Relaxed structures: Li2UBr6

Films of Li2UBr6 with (110) faces were cut to different thicknesses. Each has the bulk's composition, and bare surfaces. The in-plane lattice was held at the bulk's, and all atoms relaxed.

The (110) surface of Li2UBr6 (C2/m), 11.3 Å film, spin-polarized, relaxed in PBEsol:
18
Lattice="6.8448 0.0001 0 -1.2399 6.6806 0 0 0 23.2161" pbc="T T F"
Br 5.958 2.432 6.598
Br 2.41 4.158 7.353
Li 1.177 1.878 8.111
Br -0.925 5.913 8.35
U 4.684 3.466 8.767
Br 3.429 1.019 9.153
Li 1.27 5.127 9.603
Br 0.082 2.792 10.248
Br 3.435 4.475 11.002
Br 0.285 6.104 12.214
Br 4.878 1.106 12.968
Li 2.45 5.452 13.613
Br 1.531 2.88 14.063
U 0.275 0.432 14.449
Br 4.645 4.666 14.866
Li 3.783 2.021 15.105
Br 1.31 6.421 15.864
Br 5.847 1.466 16.618

The (110) surface of Li2UBr6 (C2/m), 11.3 Å film, spin-polarized, relaxed in r2SCAN:
18
Lattice="6.9873 0.0066 0 -1.2593 6.7743 0 0 0 23.2161" pbc="T T F"
Br 6.099 2.489 6.536
Br 2.499 4.203 7.29
Li 1.201 1.852 8.075
Br -0.908 5.995 8.3
U 4.797 3.522 8.716
Br 3.495 1.043 9.108
Li 1.327 5.245 9.529
Br 0.085 2.848 10.2
Br 3.516 4.535 10.957
Br 0.292 6.198 12.259
Br 4.982 1.111 13.016
Li 2.48 5.488 13.687
Br 1.572 2.915 14.108
U 0.27 0.437 14.5
Br 4.715 4.738 14.916
Li 3.866 2.107 15.141
Br 1.309 6.53 15.926
Br 5.955 1.476 16.68
